Trigonal SrCaF2 from first principles

The starting structure is a calculated one from the Alexandria database (agm002762281).

r2SCAN: meta-GGA DFT (our DFT code), gave the structure
PBEsol: plane-wave DFT (our DFT code), relaxed for itself
SevenNet-l3i5: machine-learned potential, relaxed for itself
HSE06: hybrid DFT (our DFT code), relaxed for itself

Computing times, on virtual CPUs of a shared AMD EPYC server
Method | k-points | One run
r2SCAN (our DFT code) | 10×10×10 | 28 s on 1 CPU
r2SCAN (VASP) | 10×10×10 | not given
PBEsol (our DFT code) | 10×10×10 | 17 s on 1 CPU
OFR2 (VASP) | 10×10×10 | not given
r2SCAN (our DFT code, second run) | 10×10×10 | 17 s on 1 CPU
HSE06 (our DFT code) | 10×10×10 | 25 s on 8 CPUs
HISS (our DFT code) | 10×10×10 | 30 s on 8 CPUs
SevenNet-l3i5 | n/a | under 1 s on 1 CPU
One run is the wall time to compute the 4-atom cell from scratch, at fixed geometry with those k-points, plus any analysis of its bands, orbitals and charges, which differs between methods.

HSE06 tends to make a metal's bands too wide and its moments too large, so a GGA is often nearer to measurement. The density of states is a broadened average over interpolated bands, and can be 20% or more from the value at the Fermi level itself. A review of the runs doubts the density of states, as the average over energy may be far from the value at the Fermi level itself, and can even change the other way.

The crystal is trigonal (R-3m). Its primitive cell in POSCAR format:
SrCaF2
1.0
2.0698 3.585 0
-2.0698 3.585 0
0 -2.39 6.2057
F Ca Sr
2 1 1
Direct
0.3778 0.3778 0.1334
0.6222 0.6222 0.8666
0.5 0.5 0.5
0 0 0

Formation energy (eV/atom): r2SCAN gives −3.107, PBEsol gives −2.897, SevenNet-l3i5 gives −2.873, HSE06 gives −2.972
Bulk modulus (GPa): PBEsol gives 45, SevenNet-l3i5 gives 35, HSE06 gives 43
Density of states within 0.4 eV of E_F (states/eV per atom): r2SCAN gives 0.29, PBEsol gives 0.33, HSE06 gives 0.23
Shear modulus (GPa): PBEsol gives 21, SevenNet-l3i5 gives 23, HSE06 gives 21

At 0 K, PBEsol finds no imaginary vibration at the zone centre.